Relaxed structures from a DFT study of B on O's site in Dy2O3 (Ia-3)

They can include metastable forms and reference structures, such as a clean host or a free molecule. Learned potentials proposed many of the starting structures, and made any amorphous part.

A periodic cell (BDy32O47, charge -1), relaxed in DD-RSH-CAM:
80
Lattice="0 0 -10.5989 0 10.5989 0 10.5989 0 0" pbc="T T T"
Dy 7.94 2.284 -10.562
Dy 2.671 3.002 -10.574
Dy 10.589 5.309 -10.555
Dy 0.013 10.561 -10.56
O 1.466 6.705 -9.581
O 9.141 9.178 -9.593
O 3.789 1.364 -9.543
O 6.811 3.916 -9.529
O 9.579 1.479 -9.239
O 1.044 3.795 -9.241
O 6.353 6.786 -9.243
O 4.252 9.097 -9.235
O 6.631 1.03 -9.129
O 3.976 4.255 -9.14
O 9.22 6.36 -9.081
O 1.386 9.531 -9.078
Dy 5.303 2.645 -8.258
Dy 0.003 7.94 -8.24
Dy 2.389 5.365 -8.026
Dy 8.223 10.52 -8.023
Dy 2.983 0.005 -7.914
Dy 7.627 5.282 -7.919
Dy 5.305 7.941 -7.617
Dy 0.007 2.64 -7.539
O 9.258 4.289 -6.78
O 3.959 6.369 -6.785
O 6.641 9.525 -6.789
O 1.365 0.997 -6.74
O 4.246 1.496 -6.669
O 6.378 3.781 -6.66
O 1.096 6.793 -6.667
O 9.502 9.097 -6.673
O 8.89 1.294 -6.569
O 1.729 3.993 -6.572
O 6.798 6.661 -6.355
O 3.81 9.225 -6.348
Dy 5.281 0.014 -5.305
Dy 10.431 0.129 -5.306
Dy 2.55 2.421 -5.295
Dy 8.063 2.896 -5.287
Dy 0.174 5.14 -5.289
Dy 5.332 5.277 -5.301
Dy 2.65 7.637 -5.297
Dy 7.954 8.251 -5.294
B 0.009 2.639 -4.482
O 3.845 3.936 -4.265
O 9.148 6.613 -4.279
O 1.462 9.331 -4.264
O 6.774 1.355 -4.247
O 4.263 6.79 -3.926
O 6.337 9.1 -3.924
O 3.848 1.065 -3.813
O 9.648 3.729 -3.831
O 6.721 4.228 -3.803
O 1.412 6.38 -3.799
O 9.191 9.5 -3.802
Dy 5.301 2.643 -3.02
Dy 0 7.942 -3.026
Dy 7.629 0.006 -2.651
Dy 2.981 5.268 -2.656
Dy 8.324 5.287 -2.671
Dy 2.346 10.542 -2.624
Dy 5.316 7.927 -2.32
Dy 0 2.64 -2.061
O 6.704 6.333 -1.533
O 3.925 9.533 -1.521
O 9.202 0.989 -1.396
O 6.334 1.495 -1.378
O 4.269 3.787 -1.384
O 1.397 4.305 -1.402
O 9.563 6.793 -1.387
O 1.065 9.078 -1.375
O 1.534 1.344 -1.071
O 9.059 3.946 -1
O 3.827 6.654 -1.036
O 6.788 9.221 -1.036
Dy 5.28 0.005 -0.013
Dy 5.348 5.272 -0.029
Dy 7.964 7.591 -0.017
Dy 2.652 8.271 0.001

A periodic cell (BDy32O47, charge -2, net moment 1 μB), relaxed in DD-RSH-CAM:
80
Lattice="0 0 -10.5989 0 10.5989 0 10.5989 0 0" pbc="T T T"
Dy 7.936 2.306 -10.583
Dy 2.624 2.999 -10.594
Dy 10.574 5.329 -10.579
Dy 7.934 7.621 -10.585
O 3.806 1.371 -9.568
O 1.48 6.696 -9.571
O 9.115 9.216 -9.571
O 6.783 3.929 -9.525
O 4.269 9.073 -9.26
O 9.551 1.502 -9.232
O 1.017 3.818 -9.235
O 6.351 6.767 -9.215
O 6.656 1.034 -9.126
O 3.93 4.244 -9.104
O 9.214 6.361 -9.07
O 1.386 9.529 -9.118
Dy 5.313 2.64 -8.291
Dy 0.007 7.943 -8.27
Dy 2.318 5.332 -7.982
Dy 3.018 10.573 -7.967
Dy 8.27 10.576 -7.976
Dy 7.639 5.269 -7.917
Dy 0.019 2.627 -7.594
Dy 5.305 7.93 -7.618
O 1.398 1.022 -6.908
O 3.947 6.333 -6.807
O 6.671 9.515 -6.816
O 4.344 1.408 -6.728
O 6.383 3.766 -6.65
O 9.264 4.233 -6.738
O 1.048 6.771 -6.653
O 9.508 9.067 -6.715
O 1.586 3.958 -6.476
O 9.036 1.339 -6.446
O 6.809 6.65 -6.36
O 3.813 9.191 -6.354
Dy 2.734 2.373 -5.389
Dy 0.005 0.009 -5.337
Dy 5.331 5.285 -5.299
Dy 2.646 7.587 -5.3
Dy 7.982 8.254 -5.313
Dy 5.319 10.569 -5.301
Dy 8.029 2.945 -5.239
Dy 0.103 5.121 -5.187
O 3.883 3.928 -4.286
O 9.149 6.66 -4.272
O 1.499 9.191 -4.273
O 6.817 1.348 -4.248
B 0.893 1.799 -4.067
O 4.259 6.774 -3.931
O 6.366 9.065 -3.933
O 4.005 1.012 -3.817
O 9.397 3.934 -3.798
O 6.653 4.261 -3.785
O 1.402 6.338 -3.784
O 9.214 9.492 -3.83
Dy 5.311 2.629 -3.002
Dy 0.015 7.953 -3.015
Dy 2.267 0.086 -2.728
Dy 2.976 5.218 -2.675
Dy 7.664 10.596 -2.668
Dy 8.247 5.369 -2.64
Dy 5.27 7.957 -2.322
Dy 10.526 2.731 -2.218
O 6.622 6.386 -1.469
O 3.918 9.554 -1.516
O 9.174 1.041 -1.416
O 6.346 1.493 -1.377
O 4.258 3.776 -1.368
O 1.366 4.337 -1.409
O 9.532 6.843 -1.36
O 1.037 9.121 -1.392
O 3.778 6.647 -1.06
O 6.797 9.233 -1.055
O 1.472 1.396 -1.008
O 9.005 4.011 -0.972
Dy 0.005 0.005 -0.01
Dy 5.284 0.003 -0.041
Dy 5.288 5.296 0
Dy 2.634 8.298 -0.046

A periodic cell (BDy32O47, charge -3), relaxed in DD-RSH-CAM:
80
Lattice="0 0 -10.5989 0 10.5989 0 10.5989 0 0" pbc="T T T"
Dy 0.009 0.007 -10.589
Dy 7.935 2.307 -10.577
Dy 2.621 3.007 -10.575
Dy 10.566 5.327 -10.569
Dy 7.934 7.622 -10.583
O 3.821 1.375 -9.576
O 1.476 6.699 -9.582
O 9.116 9.209 -9.573
O 6.779 3.928 -9.512
O 4.281 9.054 -9.281
O 9.541 1.507 -9.222
O 1.01 3.825 -9.222
O 6.356 6.759 -9.214
O 6.649 1.029 -9.132
O 3.938 4.249 -9.098
O 9.212 6.366 -9.058
O 1.398 9.503 -9.134
Dy 5.317 2.635 -8.28
Dy 0.013 7.944 -8.261
Dy 2.324 5.349 -7.988
Dy 3.036 10.563 -7.985
Dy 8.262 10.568 -7.979
Dy 7.647 5.261 -7.903
Dy 0.028 2.617 -7.563
Dy 5.309 7.924 -7.619
O 1.4 0.983 -7.021
O 3.955 6.336 -6.806
O 6.666 9.507 -6.817
O 4.355 1.384 -6.74
O 9.27 4.241 -6.712
O 1.061 6.774 -6.651
O 9.498 9.062 -6.728
O 6.398 3.756 -6.641
O 8.992 1.331 -6.466
O 1.62 3.978 -6.505
O 6.813 6.647 -6.362
O 3.818 9.181 -6.36
Dy 2.69 2.364 -5.412
Dy 0.015 0.069 -5.334
Dy 5.334 5.273 -5.298
Dy 2.642 7.592 -5.296
Dy 7.997 8.252 -5.316
Dy 5.314 10.566 -5.3
Dy 8.068 2.932 -5.211
Dy 0.14 5.053 -5.149
O 3.903 3.926 -4.294
O 9.156 6.655 -4.27
O 1.496 9.207 -4.281
O 6.811 1.346 -4.245
B 0.858 1.865 -4.128
O 4.26 6.768 -3.932
O 6.367 9.06 -3.933
O 3.998 1.002 -3.824
O 6.656 4.26 -3.776
O 1.408 6.346 -3.778
O 9.205 9.485 -3.832
O 9.392 3.944 -3.75
Dy 5.301 2.624 -3.015
Dy 0.016 7.963 -3.026
Dy 2.223 0.149 -2.755
Dy 7.676 0 -2.672
Dy 2.965 5.183 -2.69
Dy 8.245 5.381 -2.633
Dy 5.258 7.961 -2.327
Dy 10.543 2.72 -2.187
O 6.614 6.397 -1.465
O 3.911 9.561 -1.526
O 9.168 1.033 -1.393
O 6.346 1.496 -1.383
O 4.262 3.769 -1.364
O 1.371 4.35 -1.377
O 9.532 6.854 -1.356
O 1.023 9.136 -1.401
O 3.774 6.637 -1.066
O 6.798 9.234 -1.058
O 1.468 1.401 -0.949
O 8.975 4.036 -0.939
Dy 5.279 0.006 -0.058
Dy 2.626 8.301 -0.073
Dy 5.289 5.294 -0.003

A periodic cell (BDy32O47, charge +1), relaxed in DD-RSH-CAM:
80
Lattice="0 0 -10.5989 0 10.5989 0 10.5989 0 0" pbc="T T T"
Dy 5.259 0.023 -10.571
Dy 7.935 2.365 -10.592
Dy 0.002 5.301 -10.586
Dy 0.093 10.598 -10.523
O 3.797 1.4 -9.552
O 6.844 3.936 -9.578
O 1.483 6.704 -9.556
O 9.128 9.257 -9.541
O 9.558 1.529 -9.297
O 1.07 3.83 -9.237
O 6.37 6.801 -9.238
O 4.254 9.118 -9.236
O 6.684 1.075 -9.116
O 3.96 4.278 -9.121
O 9.235 6.377 -9.1
O 1.385 9.566 -9.079
Dy 5.317 2.681 -8.296
Dy 0.008 7.951 -8.264
Dy 8.294 0.028 -7.957
Dy 2.348 5.342 -7.978
Dy 7.64 5.315 -7.958
Dy 3.016 0.022 -7.949
Dy 0.025 2.694 -7.632
Dy 5.319 7.966 -7.641
O 1.421 1.109 -6.802
O 9.255 4.272 -6.799
O 3.968 6.375 -6.812
O 6.699 9.554 -6.814
O 4.323 1.476 -6.719
O 6.376 3.833 -6.689
O 1.07 6.812 -6.669
O 9.58 9.146 -6.601
O 9.138 1.387 -6.377
O 1.537 3.973 -6.417
O 6.859 6.715 -6.364
O 3.815 9.233 -6.371
Dy 0.106 0.07 -5.376
Dy 2.759 2.46 -5.382
Dy 5.282 0.013 -5.345
Dy 7.97 2.995 -5.309
Dy 0.053 5.277 -5.295
Dy 5.353 5.345 -5.312
Dy 2.676 7.626 -5.317
Dy 7.946 8.276 -5.335
O 6.774 1.383 -4.281
O 3.902 3.974 -4.299
O 1.498 9.254 -4.281
O 9.157 6.762 -4.231
O 9.525 3.85 -3.932
O 4.267 6.809 -3.939
O 6.368 9.076 -3.947
O 3.956 1.053 -3.839
O 6.702 4.276 -3.817
O 1.412 6.358 -3.806
O 9.297 9.767 -3.501
Dy 5.297 2.691 -3.021
Dy 0.098 7.891 -2.953
B 9.966 0.233 -2.866
Dy 2.296 0.067 -2.681
Dy 3.009 5.27 -2.683
Dy 8.307 5.321 -2.658
Dy 7.327 10.586 -2.64
Dy 0.135 2.75 -2.41
Dy 5.264 7.927 -2.302
O 9.303 0.795 -1.772
O 1.397 4.326 -1.464
O 6.687 6.367 -1.503
O 3.914 9.589 -1.518
O 6.363 1.526 -1.366
O 4.285 3.816 -1.384
O 9.572 6.795 -1.368
O 1.059 9.11 -1.348
O 9.146 3.873 -1.099
O 3.804 6.673 -1.054
O 1.473 1.422 -1.045
O 6.725 9.225 -1.011
Dy 2.665 3.024 -0.011
Dy 5.317 5.319 -0.017
Dy 7.965 7.636 -0.005
Dy 2.662 8.289 -0.01

A periodic cell (BDy32O47, charge +4, net moment 1 μB), relaxed in HSE06:
80
Lattice="0 0 -10.5989 0 10.5989 0 10.5989 0 0" pbc="T T T"
Dy 5.291 0.029 -10.572
Dy 7.908 2.363 -10.562
Dy 5.36 5.322 -10.592
Dy 7.976 7.644 -10.585
Dy 2.746 3.06 -10.543
Dy 0.022 5.295 -10.543
Dy 2.788 8.236 -10.467
Dy 10.565 0.033 -10.359
O 3.776 1.376 -9.548
O 6.842 3.933 -9.548
O 1.51 6.677 -9.547
O 9.124 9.277 -9.495
O 9.521 1.564 -9.227
O 1.089 3.792 -9.208
O 6.39 6.814 -9.221
O 4.282 9.098 -9.199
O 6.662 1.054 -9.102
O 3.964 4.27 -9.108
O 9.255 6.36 -9.092
O 1.401 9.537 -9.134
Dy 5.34 2.684 -8.286
Dy 0.008 7.914 -8.258
Dy 3.013 0.004 -7.928
Dy 8.24 0.027 -7.901
Dy 2.345 5.312 -7.938
Dy 7.644 5.308 -7.94
Dy 0.016 2.688 -7.581
Dy 5.333 7.933 -7.602
O 9.251 4.257 -6.786
O 3.986 6.325 -6.805
O 6.671 9.559 -6.775
O 1.425 1.076 -6.695
O 4.296 1.521 -6.697
O 6.379 3.802 -6.662
O 1.088 6.813 -6.674
O 9.533 9.066 -6.611
O 9.15 1.346 -6.328
O 1.512 3.949 -6.327
O 6.85 6.688 -6.328
O 3.82 9.234 -6.345
Dy 2.815 2.408 -5.423
Dy 0.055 10.521 -5.419
Dy 5.315 0 -5.327
Dy 7.969 2.981 -5.296
Dy 0.021 5.342 -5.341
Dy 5.356 5.31 -5.288
Dy 2.722 7.566 -5.31
Dy 7.899 8.259 -5.314
O 6.761 1.382 -4.254
O 3.853 3.954 -4.258
O 1.569 9.167 -4.281
O 9.143 6.77 -4.214
O 3.853 1.118 -3.868
O 9.61 3.852 -3.944
O 4.307 6.795 -3.906
O 6.378 9.123 -3.906
O 6.725 4.261 -3.785
O 1.411 6.301 -3.792
O 9.427 9.814 -3.499
O 0.515 0.975 -3.415
Dy 5.319 2.698 -2.99
Dy 0.051 7.838 -3.003
Dy 2.464 10.496 -2.783
Dy 7.468 0.017 -2.632
B 10.26 0.047 -2.586
Dy 3.044 5.3 -2.637
Dy 8.291 5.347 -2.645
Dy 10.566 2.861 -2.329
Dy 5.318 7.923 -2.283
O 9.423 0.889 -1.674
O 0.517 9.744 -1.747
O 1.423 4.218 -1.467
O 6.725 6.379 -1.483
O 3.832 9.491 -1.452
O 6.377 1.51 -1.361
O 4.309 3.824 -1.355
O 9.651 6.817 -1.337
O 9.104 3.909 -1.067
O 3.836 6.669 -1.01
O 6.757 9.248 -1.013

A periodic cell (BDy32O47, charge +4, atomic moments summing to 0.5 μB), relaxed in r2SCAN:
80
Lattice="0 0 -10.5989 0 10.5989 0 10.5989 0 0" pbc="T T T"
Dy 5.293 0.031 -10.572
Dy 7.909 2.362 -10.559
Dy 5.363 5.32 -10.592
Dy 7.972 7.639 -10.583
Dy 2.753 3.073 -10.535
Dy 0.026 5.303 -10.542
Dy 2.798 8.235 -10.464
Dy 10.551 0.015 -10.359
O 3.786 1.383 -9.547
O 6.841 3.93 -9.545
O 1.512 6.679 -9.543
O 9.119 9.267 -9.487
O 9.521 1.555 -9.224
O 1.091 3.805 -9.203
O 6.39 6.809 -9.219
O 4.285 9.102 -9.196
O 6.664 1.055 -9.104
O 3.967 4.273 -9.106
O 9.256 6.361 -9.093
O 1.402 9.535 -9.137
Dy 5.344 2.684 -8.284
Dy 0.011 7.909 -8.254
Dy 3.014 0.006 -7.93
Dy 8.24 0.026 -7.899
Dy 2.346 5.314 -7.935
Dy 7.647 5.308 -7.939
Dy 0.018 2.69 -7.584
Dy 5.334 7.934 -7.601
O 9.252 4.257 -6.782
O 3.985 6.33 -6.801
O 6.674 9.557 -6.773
O 1.428 1.076 -6.689
O 4.3 1.518 -6.702
O 6.38 3.809 -6.662
O 1.087 6.804 -6.674
O 9.536 9.07 -6.609
O 9.149 1.352 -6.331
O 1.514 3.948 -6.33
O 6.848 6.689 -6.33
O 3.825 9.235 -6.348
Dy 2.826 2.41 -5.429
Dy 0.05 10.53 -5.419
Dy 5.318 -0.001 -5.33
Dy 7.966 2.985 -5.296
Dy 0.026 5.334 -5.339
Dy 5.355 5.314 -5.288
Dy 2.719 7.569 -5.313
Dy 7.9 8.257 -5.317
O 6.755 1.386 -4.255
O 3.861 3.955 -4.259
O 1.56 9.163 -4.289
O 9.143 6.768 -4.215
O 3.849 1.114 -3.878
O 9.606 3.855 -3.94
O 4.303 6.796 -3.905
O 6.38 9.124 -3.908
O 6.723 4.263 -3.788
O 1.412 6.303 -3.795
O 9.418 9.811 -3.502
O 0.514 0.977 -3.416
Dy 5.317 2.7 -2.99
Dy 0.044 7.833 -3.008
Dy 2.46 10.485 -2.795
Dy 7.458 0.017 -2.634
B 10.255 0.045 -2.586
Dy 3.046 5.302 -2.638
Dy 8.287 5.346 -2.644
Dy 10.562 2.864 -2.325
Dy 5.32 7.92 -2.284
O 9.413 0.889 -1.671
O 0.517 9.737 -1.746
O 1.424 4.223 -1.464
O 6.726 6.378 -1.48
O 3.829 9.487 -1.453
O 6.377 1.508 -1.362
O 4.311 3.831 -1.357
O 9.646 6.815 -1.34
O 9.106 3.91 -1.065
O 3.846 6.669 -1.008
O 6.753 9.245 -1.014
